LaSc2Al2 (P4/mbm)

The starting structure is a calculated one from the Alexandria database (agm002954735).

r2SCAN: meta-GGA DFT (our DFT code), gave the structure
HSE06: hybrid DFT (our DFT code), at the r2SCAN geometry
PBEsol: plane-wave DFT (our DFT code), relaxed for itself
HISS+SOC: hybrid DFT (our DFT code), at the r2SCAN geometry

Computing times, on virtual CPUs of a shared AMD EPYC server
Method | k-points | One run
r2SCAN (our DFT code) | 4×4×10 | 77 s on 1 CPU
r2SCAN (VASP) | 4×4×10 | not given
PBEsol (our DFT code) | 4×4×10 | 44 s on 1 CPU
r2SCAN+D3(BJ)-ATM+SOC (our DFT code) | 4×4×10 | 75 s on 2 CPUs
HSE06 (our DFT code) | 4×4×10 | 92 s on 4 CPUs
HISS+SOC (our DFT code) | 4×4×10 | 6.3 min on 16 CPUs
One run is the wall time to compute the 10-atom cell from scratch, at fixed geometry with those k-points, plus any analysis of its bands, orbitals and charges, which differs between methods.

HSE06 tends to make a metal's bands too wide and its moments too large, so a GGA is often nearer to measurement. HISS+SOC tends to make a metal's bands too wide and its moments too large, so a GGA is often nearer to measurement. HISS is a doubly range-separated hybrid on PBE, with exact exchange only at middle range. The density of states is a broadened average over interpolated bands, and can be 20% or more from the value at the Fermi level itself.

The crystal is tetragonal (P4/mbm). Its primitive cell in extended XYZ format, in Å:
10
Lattice="8.6062 0 0 0 8.6062 0 0 0 3.0995" pbc="T T T"
Al 2.824 7.127 1.55
Al 5.783 1.48 1.55
Al 1.48 2.824 1.55
Al 7.127 5.783 1.55
Sc 1.067 5.37 0
Sc 7.539 3.236 0
Sc 3.236 1.067 0
Sc 5.37 7.539 0
La 0 0 0
La 4.303 4.303 0

At 0 K, PBEsol finds no imaginary vibration at the zone centre, though the machine-learned potential SevenNet-l3i5 finds it unstable, with imaginary vibration in a supercell of 40 atoms (down to 50i cm⁻¹).

Property | Method and value
Formation energy (eV/atom) | r2SCAN gives −0.367, PBEsol gives −0.323
Volume per atom (Å³) | r2SCAN gives 22.96, PBEsol gives 22.28
Bulk modulus (GPa) | PBEsol gives 67
Density of states at E_F (states/eV per atom) | r2SCAN gives 0.83, HSE06 gives 0.59, PBEsol gives 0.94, HISS+SOC gives 0.57
Shear modulus (GPa) | PBEsol gives 46
Debye temperature from elasticity (K) | PBEsol gives 387
Highest phonon at Γ (cm⁻¹) | PBEsol gives 305

It has no band gap in r2SCAN, and the states at the Fermi level are mainly Sc d and La d. It has none in HSE06 or HISS+SOC either. The machine-learned potential SevenNet-l3i5 disagrees on the shear modulus, giving 26 GPa.